Relaxed structures: TaMoSi

Films of TaMoSi were cut with (001) or (100) faces. Each has the bulk's composition, and bare surfaces. Indices refer to the conventional cell of the ordered crystal (Pnma). The in-plane lattice was held at the bulk's, and all atoms relaxed.

TaMoSi (Pnma), relaxed in vdW-DF2 (VASP):
{"group": "Pnma", "cell": {"a": 6.951, "b": 3.441, "c": 8.215}, "sites": [["Mo", "4c", 0.14, 0.25, 0.4362], ["Si", "4c", 0.2419, 0.75, 0.642], ["Ta", "4c", 0.0369, 0.25, 0.8399]]}

The (001) surface of TaMoSi (Pnma), 8.0 Å film, relaxed in r2SCAN (VASP):
12
Lattice="6.7971 0 0 0 3.3674 0 0 0 19.5894" pbc="T T F"
Si 5.155 2.526 6.583
Ta 0.321 0.842 6.747
Mo 2.397 2.526 7.305
Mo 4.29 0.842 8.241
Si 1.724 0.842 8.966
Ta 6.505 2.526 9.12
Ta 3.106 2.526 10.469
Si 5.122 0.842 10.624
Mo 0.891 0.842 11.349
Mo 5.795 2.526 12.285
Ta 3.72 0.842 12.842
Si 1.757 2.526 13.006

The (001) surface of TaMoSi (Pnma), 8.0 Å film, relaxed in PBEsol (GPAW):
12
Lattice="6.807 0 0 0 3.3303 0 0 0 19.5894" pbc="T T F"
Si 5.147 2.498 6.583
Ta 0.33 0.833 6.762
Mo 2.411 2.498 7.298
Mo 4.283 0.833 8.257
Si 1.734 0.833 8.971
Ta 6.516 2.498 9.103
Ta 3.112 2.498 10.487
Si 5.138 0.833 10.618
Mo 0.88 0.833 11.332
Mo 5.814 2.498 12.291
Ta 3.733 0.833 12.827
Si 1.744 2.498 13.007

The (001) surface of TaMoSi (Pnma), 8.0 Å film, relaxed in vdW-DF2 (VASP):
12
Lattice="6.9509 0 0 0 3.4411 0 0 0 19.5894" pbc="T T F"
Si 5.261 2.581 6.481
Ta 0.324 0.86 6.699
Mo 2.455 2.581 7.258
Mo 4.392 0.86 8.208
Si 1.767 0.86 8.957
Ta 6.653 2.581 9.093
Ta 3.177 2.581 10.497
Si 5.243 0.86 10.632
Mo 0.917 0.86 11.381
Mo 5.93 2.581 12.332
Ta 3.8 0.86 12.89
Si 1.785 2.581 13.108

The (100) surface of TaMoSi (Pnma), 10.2 Å film, relaxed in r2SCAN (VASP):
18
Lattice="3.3674 0 0 0 8.0567 0 0 0 22.6855" pbc="T T F"
Ta 0.842 6.689 6.868
Mo 0.842 3.559 7.294
Si 0.842 1.17 7.802
Si 2.526 5.088 7.951
Mo 2.526 7.535 8.69
Ta 2.526 2.72 9.308
Ta 0.842 5.351 9.952
Mo 0.842 0.536 10.574
Si 2.526 6.949 11.327
Si 0.842 2.921 11.359
Mo 2.526 4.564 12.111
Ta 2.526 1.322 12.733
Ta 0.842 6.749 13.378
Mo 0.842 3.507 13.996
Si 0.842 1.06 14.734
Si 2.526 5.198 14.884
Mo 2.526 7.587 15.391
Ta 2.526 2.661 15.817

The (100) surface of TaMoSi (Pnma), 10.2 Å film, relaxed in PBEsol (GPAW):
18
Lattice="3.3303 0 0 0 8.0255 0 0 0 22.6855" pbc="T T F"
Ta 0.833 6.66 6.879
Mo 0.833 3.544 7.264
Si 0.833 1.175 7.792
Si 2.498 5.061 7.969
Mo 2.498 7.502 8.702
Ta 2.498 2.709 9.313
Ta 0.833 5.324 9.957
Mo 0.833 0.545 10.558
Si 2.498 6.924 11.33
Si 0.833 2.911 11.356
Mo 2.498 4.558 12.128
Ta 2.498 1.311 12.729
Ta 0.833 6.722 13.372
Mo 0.833 3.49 13.983
Si 0.833 1.049 14.716
Si 2.498 5.187 14.894
Mo 2.498 7.557 15.421
Ta 2.498 2.647 15.807

The (100) surface of TaMoSi (Pnma), 10.2 Å film, relaxed in vdW-DF2 (VASP):
18
Lattice="3.4411 0 0 0 8.2139 0 0 0 22.6855" pbc="T T F"
Ta 0.86 6.834 6.761
Mo 0.86 3.629 7.213
Si 0.86 1.193 7.695
Si 2.581 5.201 7.874
Mo 2.581 7.694 8.628
Ta 2.581 2.762 9.249
Ta 0.86 5.443 9.925
Mo 0.86 0.538 10.569
Si 2.581 7.075 11.335
Si 0.86 2.968 11.351
Mo 2.581 4.645 12.116
Ta 2.581 1.336 12.761
Ta 0.86 6.869 13.437
Mo 0.86 3.587 14.057
Si 0.86 1.094 14.812
Si 2.581 5.3 14.99
Mo 2.581 7.736 15.472
Ta 2.581 2.727 15.924
